Crystal record: Zn2NbAsO7 (C2/m)

Zn2NbAsO7 was modelled from Zn2VAsO7 (Cm; itself made from Mn2V2O7 by substitution) by rearranging the V and As atoms into a pattern of space group C2/m, then replacing V by Nb.

Method
PBEsol: plane-wave DFT (VASP), gave the structure
HSE06: hybrid DFT (VASP), at the PBEsol geometry
SevenNet-l3i5: machine-learned potential, relaxed for itself

Computing times, on virtual CPUs of a shared server
Method | k-points | One run
PBEsol (VASP) | 4×3×3 | 3.6 min on 2 CPUs
HSE06 (VASP) | 2×2×2 | 9.2 min on 6 CPUs
SevenNet-l3i5 | n/a | 1.1 s on 1 CPU
One run is the wall time to compute the 22-atom cell from scratch, at fixed geometry with those k-points, plus any analysis of its bands, orbitals and charges, which differs between methods.

Structure
Monoclinic, C2/m (No. 12), with a = 10.725 Å, b = 8.634 Å, c = 6.570 Å, β = 113.3°
O 4i (0.2207, 0, 0.242), 4i (0.1426, 0, 0.576), 4i (0.6324, 0, 0.040), 8j (0.4090, 0.318, 0.148), 8j (0.1167, 0.335, 0.388)
Nb 4i (0.8104, 0, 0.061)
As 4i (0.2910, 0, 0.528)
Zn 4h (0, 0.209, 1/2), 4g (0, 0.319, 0)

Nb has 5 O at 1.85 to 2.24 Å; Zn has 6 O at 2.01 to 2.36 Å; As has 4 O at 1.70 to 1.74 Å.

Stability
At 0 K, SevenNet-l3i5 finds a vibration that is very soft or unstable.

Properties
Property | Method and value
Band gap (eV) | PBEsol gives 2.94, HSE06 gives 4.83
Formation energy (eV/atom) | PBEsol gives −1.806
Volume per atom (Å³) | PBEsol gives 12.70, SevenNet-l3i5 gives 13.36
Harmonic-mean electron mass (m_e) | PBEsol gives 0.532

In PBEsol the gap is indirect; the valence edge is mainly O p and Zn d; the conduction edge is mainly O s, Zn s and O p.